Computed properties of RbOsF6 (R-3)

This crystal was derived from KOsF6 (R-3) by replacing K by Rb.

How was it computed?
Structure relaxed by HSE06 in our DFT code. Also run on that structure: G0W0@HSE06 (VASP). Relaxed separately: r2SCAN (our DFT code).

Computing times, on virtual CPUs of a shared AMD EPYC server
Method | k-points | One run
HSE06 (our DFT code) | 5×5×5 | 41 s on 4 CPUs
r2SCAN (our DFT code) | 5×5×5 | 60 s on 1 CPU
r2SCAN (our DFT code, second run) | 5×5×5 | 22 s on 1 CPU
r2SCAN+SOC (VASP) | 5×5×5 | not given
MS0 (VASP) | 5×5×5 | not given
r2SCANh (our DFT code) | 3×3×3 | 49 s on 1 CPU
G0W0@HSE06 (VASP) | 2×2×2 | not given
evGW0@r2SCAN (VASP) | 2×2×2 | not given
One run is the wall time to compute the 8-atom cell from scratch, at fixed geometry with those k-points, plus any analysis of its bands, orbitals and charges, which differs between methods. Semilocal runs correct the energies, forces and stresses of r2SCANh (our DFT code) for a coarse k-mesh, and a single run's time leaves them out.

The G0W0@HSE06 gap is rough, as its basis and k-mesh aren't fully converged. Spin-orbit coupling is left out of the properties listed below, though the crystal holds Os. Bulk RbOsF6 was computed with parallel spins. At its relaxed geometry under PBEsol, the lower of two antiparallel starts ends within 15 meV per magnetic atom, so the true order is left open.

Where are the atoms?
The crystal is trigonal (R-3). Its primitive cell in extended XYZ format, in Å:
8
Lattice="3.9185 2.2623 2.631 -3.9185 2.2623 2.631 0 -4.5246 2.631" pbc="T T T"
F -0.216 1.501 5.056
F 0.216 -1.501 2.837
F -1.192 -0.938 5.056
F 1.192 0.938 2.837
F 1.408 -0.564 5.056
F -1.408 0.564 2.837
Rb 0 0 0
Os 0 0 3.946

What does the calculation predict?
Band gap (eV): HSE06 gives 3.67, G0W0@HSE06 gives 6.56, r2SCAN gives 2.10
Formation energy (eV/atom): HSE06 gives −2.307, r2SCAN gives −2.420
Spin moment per atom (μB): HSE06 gives 0.38, r2SCAN gives 0.38
Volume per atom (Å³): HSE06 gives 17.49, r2SCAN gives 15.87

The self-consistent evGW0@r2SCAN in the program VASP gives a band gap of 6.55 eV.

What has been measured?
The measured lattice constant a is 7.64 Å (quoted by Mazej et al., 2007), while HSE06 gives 7.837 Å. The measured lattice constant c is 7.75 Å (quoted by Mazej et al., 2007), while HSE06 gives 7.893 Å.

What is known of its stability?
At 0 K, HSE06 finds no imaginary vibration at the zone centre.